Hexagonal MgNi5 from first principles

The starting structure is a calculated one from the Alexandria database (agm002160929).

Method
PBEsol: plane-wave DFT (VASP), gave the structure
MACE-MPA-0: machine-learned potential, relaxed for itself
MS-PBEl: meta-GGA DFT (VASP), at the PBEsol geometry

Computing times, on virtual CPUs of a shared Intel Xeon server
Method | k-points | One run
PBEsol (VASP) | 10×10×9 | not given
MS-PBEl (VASP) | 10×10×9 | not given
MACE-MPA-0 | n/a | under 1 s on 1 CPU
PBEsol+DMFT (w2dynamics) | 16×16×16 | 13 min on 8 CPUs
One run is the wall time to compute the 6-atom cell from scratch, at fixed geometry with those k-points, plus any analysis of its bands, orbitals and charges, which differs between methods. DMFT's k-points and times are for primitive cells, which can have fewer atoms, and one run covers its bands and all the iterations of its loop.

The anisotropy is the energy with the spins across an axis, as a mean over such directions, less that with them along it. Here that axis is the crystal's main axis of symmetry. It is the spin-orbit part alone, with no dipolar or shape energy, for a perfectly ordered crystal at 0 K, from the magnetic force theorem on a finer k-mesh than the one listed (in the first method, 17×17×16). In tests on 17 metals, PBEsol gave the measured sign for 16, but came within a factor of two for only 10. MS-PBEl is a meta-GGA “made simple”, meant for molecules on metals. The spins were started parallel, and another order may lie lower.

Structure
data_MgNi5
_symmetry_space_group_name_H-M 'P-62m'
_symmetry_Int_Tables_number 189
_cell_length_a 4.407
_cell_length_b 4.407
_cell_length_c 4.043
_cell_angle_alpha 90
_cell_angle_beta 90
_cell_angle_gamma 120
loop_
_atom_site_label
_atom_site_fract_x
_atom_site_fract_y
_atom_site_fract_z
Mg1 0 0 0
Ni1 0.3333 0.6667 0
Ni2 0 0.3694 0.5

Properties
Property | Method and value
Formation energy (eV/atom) | PBEsol gives −0.019, MACE-MPA-0 gives −0.021
Spin moment per atom (μB) | PBEsol gives 0.32, MS-PBEl gives 0.40
Volume per atom (Å³) | PBEsol gives 11.33, MACE-MPA-0 gives 11.86
Magnetocrystalline anisotropy (positive for an easy axis), in meV/atom | PBEsol gives 0.027

It has no band gap in PBEsol, and the states at the Fermi level are mainly Ni d. r2SCAN in the program GPAW has no result, as it didn't converge within the allowed steps. Dynamical mean-field theory (PBEsol+DMFT in w2dynamics; U = 8.5 eV and J = 0.93 eV on Ni d) describes the paramagnet at 600 K. Such results depend on U and J. The paramagnet is a Fermi liquid. It has a mass enhancement of 2.1 and no large unscreened d moment.

Stability
At 0 K, MACE-MPA-0 finds a vibration that is very soft or unstable.